Relaxed structures: Hf2S3Se

In Hf2S3Se, one S atom in 12 (site 3 of 3) was replaced by P, Cl or As. All runs used one cell of 24 atoms, in which the atoms and the lattice relaxed.

P substituting for S (site 3 of 3) in Hf2S3Se (P3m1), 1 in 12, spin-polarized, relaxed in r2SCAN+D3(BJ):
{"group": "P3m1", "cell": {"a": 7.32, "c": 11.81}, "sites": [["Hf", "1b", "1/3", "2/3", 0.0041], ["Hf", "1b", "1/3", "2/3", 0.4903], ["Hf", "3d", 0.3297, 0.1649, 0.4901], ["Hf", "3d", 0.3333, 0.1667, 0.0026], ["P", "1a", 0, 0, 0.3687], ["S", "1a", 0, 0, 0.8823], ["S", "1c", "2/3", "1/3", 0.1228], ["S", "3d", 0.0009, 0.5005, 0.8827], ["S", "3d", 0.0015, 0.5007, 0.3733], ["S", "3d", 0.1661, 0.3321, 0.1235], ["Se", "1c", "2/3", "1/3", 0.628], ["Se", "3d", 0.1672, 0.3344, 0.6291]]}

P substituting for S (site 3 of 3) in Hf2S3Se (P3m1), 1 in 12, spin-polarized, relaxed in PBE+D3(BJ):
{"group": "P3m1", "cell": {"a": 7.266, "c": 11.583}, "sites": [["Hf", "1b", "1/3", "2/3", 0.0054], ["Hf", "1b", "1/3", "2/3", 0.49], ["Hf", "3d", 0.3297, 0.1649, 0.4894], ["Hf", "3d", 0.3334, 0.1667, 0.0026], ["P", "1a", 0, 0, 0.3637], ["S", "1a", 0, 0, 0.878], ["S", "1c", "2/3", "1/3", 0.1269], ["S", "3d", 0.0015, 0.5008, 0.3688], ["S", "3d", 0.0016, 0.5008, 0.8788], ["S", "3d", 0.1655, 0.3311, 0.1281], ["Se", "1c", "2/3", "1/3", 0.6323], ["Se", "3d", 0.1672, 0.3343, 0.6336]]}

Cl substituting for S (site 3 of 3) in Hf2S3Se (P3m1), 1 in 12, spin-polarized, relaxed in r2SCAN+D3(BJ):
{"group": "P3m1", "cell": {"a": 7.297, "c": 11.966}, "sites": [["Cl", "1a", 0, 0, 0.368], ["Hf", "1b", "1/3", "2/3", 0.0019], ["Hf", "1b", "1/3", "2/3", 0.4914], ["Hf", "3d", 0.3334, 0.1667, 0.0019], ["Hf", "3d", 0.3443, 0.1722, 0.4953], ["S", "1a", 0, 0, 0.8827], ["S", "1c", "2/3", "1/3", 0.1211], ["S", "3d", 0.0003, 0.5001, 0.8824], ["S", "3d", 0.1667, 0.3334, 0.1215], ["S", "3d", 0.5012, 0.0023, 0.3738], ["Se", "1c", "2/3", "1/3", 0.6326], ["Se", "3d", 0.1654, 0.3309, 0.6259]]}

Cl substituting for S (site 3 of 3) in Hf2S3Se (P3m1), 1 in 12, spin-polarized, relaxed in PBE+D3(BJ):
{"group": "P3m1", "cell": {"a": 7.246, "c": 11.754}, "sites": [["Cl", "1a", 0, 0, 0.3647], ["Hf", "1b", "1/3", "2/3", 0.0013], ["Hf", "1b", "1/3", "2/3", 0.4912], ["Hf", "3d", 0.3334, 0.1667, 0.0015], ["Hf", "3d", 0.3436, 0.1718, 0.4957], ["S", "1a", 0, 0, 0.878], ["S", "1c", "2/3", "1/3", 0.1248], ["S", "3d", 0.0002, 0.5001, 0.8778], ["S", "3d", 0.1669, 0.3338, 0.1248], ["S", "3d", 0.5014, 0.0028, 0.37], ["Se", "1c", "2/3", "1/3", 0.6373], ["Se", "3d", 0.1656, 0.3311, 0.6311]]}

As substituting for S (site 3 of 3) in Hf2S3Se (P3m1), 1 in 12, spin-polarized, relaxed in r2SCAN+D3(BJ):
{"group": "P3m1", "cell": {"a": 7.329, "c": 11.851}, "sites": [["As", "1a", 0, 0, 0.3599], ["Hf", "1b", "1/3", "2/3", 0.0039], ["Hf", "1b", "1/3", "2/3", 0.4911], ["Hf", "3d", 0.3329, 0.1665, 0.4923], ["Hf", "3d", 0.3335, 0.1667, 0.002], ["S", "1a", 0, 0, 0.8824], ["S", "1c", "2/3", "1/3", 0.1218], ["S", "3d", 0.0011, 0.5005, 0.3749], ["S", "3d", 0.0012, 0.5006, 0.8829], ["S", "3d", 0.166, 0.332, 0.1224], ["Se", "1c", "2/3", "1/3", 0.6295], ["Se", "3d", 0.167, 0.334, 0.6292]]}

As substituting for S (site 3 of 3) in Hf2S3Se (P3m1), 1 in 12, spin-polarized, relaxed in PBE+D3(BJ):
{"group": "P3m1", "cell": {"a": 7.274, "c": 11.628}, "sites": [["As", "1a", 0, 0, 0.3544], ["Hf", "1b", "1/3", "2/3", 0.0056], ["Hf", "1b", "1/3", "2/3", 0.4906], ["Hf", "3d", 0.333, 0.1665, 0.492], ["Hf", "3d", 0.3336, 0.1668, 0.0017], ["S", "1a", 0, 0, 0.8779], ["S", "1c", "2/3", "1/3", 0.1257], ["S", "3d", 0.001, 0.5005, 0.3705], ["S", "3d", 0.0023, 0.5012, 0.879], ["S", "3d", 0.1652, 0.3304, 0.127], ["Se", "1c", "2/3", "1/3", 0.634], ["Se", "3d", 0.1671, 0.3341, 0.6338]]}
